Relaxed structures: LaIrAs2

One point defect at a time was put into LaIrAs2: Ir vacancy; As-on-Ir antisite. The perfect cell has 32 atoms. Its lattice was held, and the atoms relaxed.

A neutral Ir vacancy in LaIrAs2 (R-3m), 32-atom cell, relaxed in r2SCAN:
{"group": "R32", "cell": {"a": 8.145, "c": 34.446}, "sites": [["As", "6c", 0, 0, 0.1365], ["As", "6c", 0, 0, 0.3628], ["As", "18f", 0.0019, 0.5038, 0.1369], ["As", "18f", 0.0074, 0.5182, 0.3636], ["Ir", "3b", 0, 0, 0.5], ["Ir", "9d", 0, 0.4777, 0], ["Ir", "9e", 0, 0.4979, 0.5], ["La", "6c", 0, 0, 0.2483], ["La", "18f", 0.0003, 0.4942, 0.7492]]}

A neutral Ir vacancy in LaIrAs2 (R-3m), 32-atom cell, relaxed in PBEsol:
{"group": "R32", "cell": {"a": 8.128, "c": 33.495}, "sites": [["As", "6c", 0, 0, 0.1373], ["As", "6c", 0, 0, 0.3634], ["As", "18f", 0.0008, 0.5036, 0.637], ["As", "18f", 0.0026, 0.5165, 0.8627], ["Ir", "3a", 0, 0, 0], ["Ir", "9d", 0, 0.4974, 0], ["Ir", "9e", 0, 0.4779, 0.5], ["La", "6c", 0, 0, 0.2509], ["La", "18f", 0.0007, 0.494, 0.7504]]}

A neutral As-on-Ir antisite in LaIrAs2 (R-3m), 32-atom cell, relaxed in r2SCAN:
{"group": "R-3m", "cell": {"a": 8.145, "c": 34.446}, "sites": [["As", "3b", 0, 0, 0.5], ["As", "6c", 0, 0, 0.1369], ["As", "6c", 0, 0, 0.3635], ["As", "18h", 0.0024, 0.5012, 0.6374], ["As", "18h", 0.0164, 0.5082, 0.8666], ["Ir", "3a", 0, 0, 0], ["Ir", "9d", 0, 0.5, 0.5], ["Ir", "9e", 0, 0.5, 0], ["La", "6c", 0, 0, 0.2544], ["La", "18h", 0.0041, 0.502, 0.7489]]}

A neutral As-on-Ir antisite in LaIrAs2 (R-3m), 32-atom cell, relaxed in PBEsol:
{"group": "R-3m", "cell": {"a": 8.128, "c": 33.495}, "sites": [["As", "3b", 0, 0, 0.5], ["As", "6c", 0, 0, 0.1371], ["As", "6c", 0, 0, 0.3632], ["As", "18h", 0.0022, 0.5011, 0.6377], ["As", "18h", 0.0171, 0.5085, 0.8662], ["Ir", "3a", 0, 0, 0], ["Ir", "9d", 0, 0.5, 0.5], ["Ir", "9e", 0, 0.5, 0], ["La", "6c", 0, 0, 0.2544], ["La", "18h", 0.004, 0.502, 0.749]]}
